Hexagonal MgFe3C2 from first principles

The starting structure is that of MgNi3B2 (P6422), with Ni replaced by Fe, and B replaced by C.

VASP relaxed the atoms and the lattice in PBE, with PBE PAW potentials (C, Mg, Fe_pv), a 520 eV cutoff, Gaussian smearing of 0.1 eV and 6×6×4 k-points along the computed cell's own vectors. The spins are collinear and spin–orbit coupling is left out, so no moment has an orbital part. An atom's moment is the part within a sphere round it, so the atoms' moments needn't add up to the cell's. In a test, a search of spin orders like the one below ended with antiparallel spins for three in four known antiferromagnets, and with parallel ones for seven in eight ferromagnets.

Computing times, on virtual CPUs of a shared server
Method | k-points | Work | Runs | Total CPU time
PBE (VASP) | 6×6×4 | 1 cell of 18 atoms, relaxed | 6 | 5.3 h
A total includes any relaxation, mostly from another method's geometry, and further runs for band edges, spin states, other properties or references, whose cells and meshes can differ.

The PBE formation energy is against the pure elements, each relaxed by the same method, and has no fitted corrections. In a test on known compounds, such values lay typically 0.05 eV per atom from measured enthalpies, and over 0.18 in one case of ten.

Property | Method and value
Net spin moment of the 18-atom cell | PBE gives 0.25 μB
Formation energy | PBE gives 0.077 eV/atom
Volume | PBE gives 9.75 Å³ per atom

In PBE the state given has antiparallel spins that don't cancel, and no gap or one of under 0.1 eV. Its spins started with sizes of 3 μB on Fe. The crystal was first relaxed from a start with parallel spins, and two other patterns of signs were then tried at that geometry. The lower lay 4 meV per atom of Fe below the first state, so it was relaxed in its turn and is the one given. The first had parallel spins, with a net moment of 2.14 μB for this cell. So small a difference leaves the true order open. The relaxation kept the symmetry of the atoms and their starting spins. Any distortions of under 0.02 Å were then averaged out. The crystal started in the space group P6422 and ended in P6/mmm. That change may belong to this one state at 0 K, and need not be seen in a sample.

As the formation energy is positive, the crystal is unstable against its elements in this method.

The crystal is hexagonal (P6/mmm). Its 18-atom cell in fractional coordinates:
a, b, c = 5.076, 5.076, 7.862 Å; α, β, γ = 90°, 90°, 120°
C 0.6667 0.3333 0
C 0.6667 0.3333 0.3333
C 0.3333 0.6667 0.3333
C 0.6667 0.3333 0.6667
C 0.3333 0.6667 0.6667
C 0.3333 0.6667 0
Mg 0 0 0.6667
Mg 0 0 0
Mg 0 0 0.3333
Fe 0.5 0 0.8333
Fe 0.5 0.5 0.8333
Fe 0.5 0.5 0.5
Fe 0 0.5 0.8333
Fe 0 0.5 0.1667
Fe 0.5 0.5 0.1667
Fe 0.5 0 0.1667
Fe 0 0.5 0.5
Fe 0.5 0 0.5

Spin moments in μB, in the same order of atoms:
PBE: 0.00 0.00 0.00 0.00 0.00 0.00 0.00 0.00 0.00 0.30 0.30 0.30 −0.50 −0.50 0.30 0.30 −0.50 0.30